BaSrHf2Pt4Bi4 (R3m)

This crystal was built from SrHfPt2Bi2 (R3m; itself made from DyPtBi by substitution) by replacing 50% of the Sr by Ba in an ordered pattern. Its cell repeats the parent's along one axis only, so it is a superlattice, whose gap and energy can be far from those of a well-mixed alloy.

The geometry is from PBEsol (VASP, 450 eV cutoff) under symmetry constraints. Single-point runs followed with r2SCAN+rVV10 (VASP). Values from the machine-learned potential PET-MAD-S 1.6 follow a separate relaxation.

Computing times, on virtual CPUs of a shared server
Method | k-points | One run
PBEsol (VASP) | 5×5×5 | 4.2 min on 2 CPUs
r2SCAN+rVV10 (VASP) | 5×5×5 | 8.2 min on 4 CPUs
PET-MAD-S 1.6 | n/a | under 1 s on 1 CPU
One run is the wall time to compute the 12-atom cell from scratch, at fixed geometry with those k-points, plus any analysis of its bands, orbitals and charges, which differs between methods.

The density of states is a broadened average over interpolated bands, and can be 20% or more from the value at the Fermi level itself.

Property | Method and value
Formation energy (eV/atom) | PBEsol gives −0.724, PET-MAD-S 1.6 gives −0.855
Volume per atom (Å³) | PBEsol gives 26.07, PET-MAD-S 1.6 gives 26.97
Bulk modulus (GPa) | PET-MAD-S 1.6 gives 66
Density of states within 0.4 eV of E_F (states/eV per atom) | PBEsol gives 0.28, r2SCAN+rVV10 gives 0.24

It has no band gap in PBEsol.

At 0 K, PET-MAD-S 1.6 finds no imaginary vibration in a supercell of 48 atoms.

data_BaSrHf2Pt4Bi4
_symmetry_space_group_name_H-M 'R3m'
_symmetry_Int_Tables_number 160
_cell_length_a 4.647
_cell_length_b 4.647
_cell_length_c 50.185
_cell_angle_alpha 90
_cell_angle_beta 90
_cell_angle_gamma 120
loop_
_atom_site_label
_atom_site_fract_x
_atom_site_fract_y
_atom_site_fract_z
Ba1 0 0 0.3733
Sr1 0 0 0.8736
Hf1 0 0 0.1274
Hf2 0 0 0.6215
Pt1 0 0 0.3037
Pt2 0 0 0.8096
Pt3 0 0 0.0769
Pt4 0 0 0.5703
Bi1 0 0 0.992
Bi2 0 0 0.4984
Bi3 0 0 0.249
Bi4 0 0 0.7543